Relaxed structures: CdS

Films of CdS were cut with (10-10) or (11-20) faces. Each has the bulk's composition, and bare surfaces. The in-plane lattice was held at the bulk's, and all atoms relaxed.

CdS (P63mc), relaxed in r2SCAN+rVV10 (our DFT code):
{"group": "P6_3mc", "cell": {"a": 4.144, "c": 6.736}, "sites": [["Cd", "2b", "1/3", "2/3", 0.0041], ["S", "2b", "1/3", "2/3", 0.3809]]}

The (10-10) surface of CdS (P63mc), 10.7 Å film, relaxed in LDA (our DFT code):
12
Lattice="4.0736 0 0 0 6.6384 0 0 0 21.3341" pbc="T T F"
S 2.036 2.573 6.341
Cd 2.036 0.34 7.156
Cd 4.073 3.242 7.56
S 4.073 5.767 7.803
S 4.073 2.441 9.979
Cd 4.073 6.58 10.197
Cd 2.036 3.261 11.137
S 2.036 5.761 11.355
S 2.036 2.448 13.532
Cd 2.036 6.561 13.774
Cd 4.073 3.659 14.178
S 4.073 5.893 14.994

The (10-10) surface of CdS (P63mc), 10.7 Å film, relaxed in r2SCAN+rVV10 (our DFT code):
12
Lattice="4.1442 0 0 0 6.7354 0 0 0 21.3341" pbc="T T F"
S 2.072 2.61 6.252
Cd 2.072 0.349 7.093
Cd 4.144 3.296 7.481
S 4.144 5.862 7.767
S 4.144 2.469 9.949
Cd 4.144 6.665 10.212
Cd 2.072 3.297 11.122
S 2.072 5.837 11.385
S 2.072 2.494 13.567
Cd 2.072 6.664 13.853
Cd 4.144 3.716 14.241
S 4.144 5.978 15.082

The (11-20) surface of CdS (P63mc), 10.3 Å film, relaxed in r2SCAN (our DFT code):
20
Lattice="7.2106 0 0 0 6.7682 0 0 0 21.2483" pbc="T T F"
S 1.331 2.575 6.333
S 5.879 5.959 6.333
Cd 0.805 0.252 6.904
Cd 6.404 3.636 6.904
S 4.841 2.511 8.531
Cd 2.421 3.321 8.479
S 2.368 5.895 8.531
Cd 4.789 6.705 8.479
S 1.238 2.522 10.624
Cd 6.022 3.34 10.624
S 5.971 5.906 10.624
Cd 1.187 6.724 10.624
S 4.841 2.511 12.717
S 2.368 5.895 12.717
Cd 2.421 3.321 12.769
Cd 4.789 6.705 12.769
Cd 0.805 0.252 14.344
Cd 6.404 3.636 14.344
S 1.331 2.575 14.915
S 5.879 5.959 14.915

The (11-20) surface of CdS (P63mc), 10.3 Å film, relaxed in PBEsol (GPAW):
20
Lattice="7.1331 0 0 0 6.7025 0 0 0 21.2483" pbc="T T F"
S 1.321 2.549 6.363
S 5.811 5.9 6.363
Cd 0.79 0.253 6.959
Cd 6.342 3.604 6.959
Cd 2.385 3.29 8.5
Cd 4.747 6.642 8.5
S 4.782 2.485 8.554
S 2.35 5.836 8.554
S 1.224 2.496 10.624
Cd 5.955 3.307 10.624
S 5.908 5.847 10.624
Cd 1.177 6.659 10.624
S 4.782 2.485 12.694
Cd 2.385 3.29 12.748
S 2.35 5.836 12.694
Cd 4.747 6.642 12.748
Cd 0.79 0.253 14.289
Cd 6.342 3.604 14.289
S 1.321 2.549 14.885
S 5.811 5.9 14.885

The (11-20) surface of CdS (P63mc), 10.3 Å film, relaxed in LDA (our DFT code):
20
Lattice="7.0557 0 0 0 6.6384 0 0 0 21.2483" pbc="T T F"
S 1.308 2.522 6.413
S 5.747 5.842 6.413
Cd 0.782 0.248 7.007
Cd 6.272 3.568 7.007
Cd 2.357 3.263 8.528
Cd 4.698 6.582 8.528
S 4.724 2.459 8.58
S 2.33 5.779 8.58
S 1.208 2.471 10.624
Cd 5.89 3.279 10.624
S 5.846 5.79 10.624
Cd 1.165 6.598 10.624
S 4.724 2.459 12.668
Cd 2.357 3.263 12.72
S 2.33 5.779 12.668
Cd 4.698 6.582 12.72
Cd 0.782 0.248 14.241
Cd 6.272 3.568 14.241
S 1.308 2.522 14.835
S 5.747 5.842 14.835

The (11-20) surface of CdS (P63mc), 10.3 Å film, relaxed in r2SCAN+rVV10 (our DFT code):
20
Lattice="7.178 0 0 0 6.7354 0 0 0 21.2483" pbc="T T F"
S 1.34 2.567 6.336
S 5.837 5.935 6.336
Cd 0.792 0.256 6.919
Cd 6.385 3.624 6.919
S 4.826 2.496 8.538
Cd 2.413 3.3 8.488
S 2.351 5.864 8.538
Cd 4.764 6.668 8.488
S 1.237 2.508 10.624
Cd 5.997 3.321 10.624
S 5.94 5.876 10.624
Cd 1.18 6.688 10.624
S 4.826 2.496 12.71
S 2.351 5.864 12.71
Cd 2.413 3.3 12.761
Cd 4.764 6.668 12.761
Cd 0.792 0.256 14.329
Cd 6.385 3.624 14.329
S 1.34 2.567 14.912
S 5.837 5.935 14.912
